ZrBiSe (Immm)

This crystal was modelled from ZrSbSe (Immm) by replacing Sb by Bi.

How was it computed?
The geometry is from r2SCAN (our DFT code, 500 eV cutoff) under symmetry constraints. Values from the hybrid HSE06 (our DFT code), PBEsol (our DFT code) and the machine-learned potential MACE-MPA-0 follow a separate relaxation.

Computing times, on virtual CPUs of a shared AMD EPYC server
Method | k-points | One run
r2SCAN (our DFT code) | 10×10×10 | 1.8 min on 1 CPU
r2SCAN (VASP) | 10×10×10 | not given
PBEsol (our DFT code) | 10×10×10 | 76 s on 1 CPU
r2SCAN+SOC (our DFT code) | 10×10×10 | 72 s on 4 CPUs
MS-PBEl (VASP) | 10×10×10 | not given
HSE06 (our DFT code) | 8×8×8 | 66 s on 8 CPUs
MACE-MPA-0 | n/a | under 1 s on 1 CPU
One run is the wall time to compute the 6-atom cell from scratch, at fixed geometry with those k-points, plus any analysis of its bands, orbitals and charges, which differs between methods.

A machine-learned potential finds that this structure, once disturbed, distorts and gains at least 66 meV per atom. HSE06 tends to make a metal's bands too wide and its moments too large, so a GGA is often nearer to measurement. The density of states is a broadened average over interpolated bands, and can be 20% or more from the value at the Fermi level itself.

Where are the atoms?
Orthorhombic, Immm (No. 71), with a = 3.859 Å, b = 5.874 Å, c = 13.277 Å
Se 4j (1/2, 0, 0.2110)
Zr 4i (0, 0, 0.3551)
Bi 4g (0, 0.246, 0)

What does the calculation predict?
Formation energy (eV/atom): r2SCAN gives −0.892, HSE06 gives −0.885, PBEsol gives −0.799, MACE-MPA-0 gives −0.766
Volume per atom (Å³): r2SCAN gives 25.08, HSE06 gives 24.56, PBEsol gives 24.04, MACE-MPA-0 gives 25.05
Bulk modulus (GPa): PBEsol gives 77
Density of states at E_F (states/eV per atom): r2SCAN gives 0.23, HSE06 gives 0.16, PBEsol gives 0.22
Shear modulus (GPa): PBEsol gives 21
Debye temperature from elasticity (K): PBEsol gives 182
Highest phonon at Γ (cm⁻¹): r2SCAN gives 220, HSE06 gives 228, PBEsol gives 222, MACE-MPA-0 gives 202

It has no band gap in r2SCAN, and the states at the Fermi level are mainly Zr d and Bi p. It has none in HSE06 either.

What is known of its stability?
At 0 K, r2SCAN finds no imaginary vibration at the zone centre, though MACE-MPA-0 finds it unstable, with imaginary vibration at the zone centre (down to 25i cm⁻¹).